Tetragonal NaLiPtH4 from first principles

This crystal was derived from Na2PtH4 (I4/mmm) by replacing 50% of the Na by Li in an ordered pattern.

How was it computed?
The geometry is from PBE (VASP, 520 eV cutoff) under symmetry constraints. Single-point runs followed with the hybrid HSE06@PBE (GPAW). Values from the machine-learned potential SevenNet-0 follow a separate relaxation.

Computing times, on virtual CPUs of a shared server
Method | k-points | One run
PBE (VASP) | 7×7×7 | not given
r2SCAN (GPAW) | 7×7×7 | 66 s on 2 CPUs
HSE06@PBE (GPAW) | 4×4×4 | 43 s on 2 CPUs
SevenNet-0 | n/a | under 1 s on 1 CPU
One run is the wall time to compute the 7-atom cell from scratch, at fixed geometry with those k-points, plus any analysis of its bands, orbitals and charges, which differs between methods.

Spin-orbit coupling is left out of the properties listed below, though the crystal holds Pt.

Where are the atoms?
The crystal is tetragonal (I-4m2). Its primitive cell in POSCAR format:
NaLiPtH4
1.0
-2.5319 2.5319 3.1686
2.5319 -2.5319 3.1686
2.5319 2.5319 -3.1686
H Li Na Pt
4 1 1 1
Direct
0.231 0.231 0.462
0.769 0.769 0.538
0.231 0.769 0
0.769 0.231 0
0.75 0.25 0.5
0.25 0.75 0.5
0 0 0

What does the calculation predict?
Property | Method and value
Band gap (eV) | PBE gives 2.18, HSE06@PBE gives 3.24
Formation energy (eV/atom) | PBE gives −0.371, SevenNet-0 gives −0.399
Volume per atom (Å³) | PBE gives 11.61, SevenNet-0 gives 12.08
Mean static permittivity | PBE gives 14.5
Bulk modulus (GPa) | PBE gives 27
Harmonic-mean electron mass (m_e) | PBE gives 0.550

In PBE the gap is nearly direct; the valence edge is mainly Pt d.

What is known of its stability?
At 0 K, PBE finds no imaginary vibration at the zone centre, though SevenNet-0 finds it unstable, with imaginary vibration at the zone centre (down to 367i cm⁻¹). Its PBE energy of mixing from Na2PtH4 and Li2PtH4 in the I4/mmm structure is +25 meV/atom.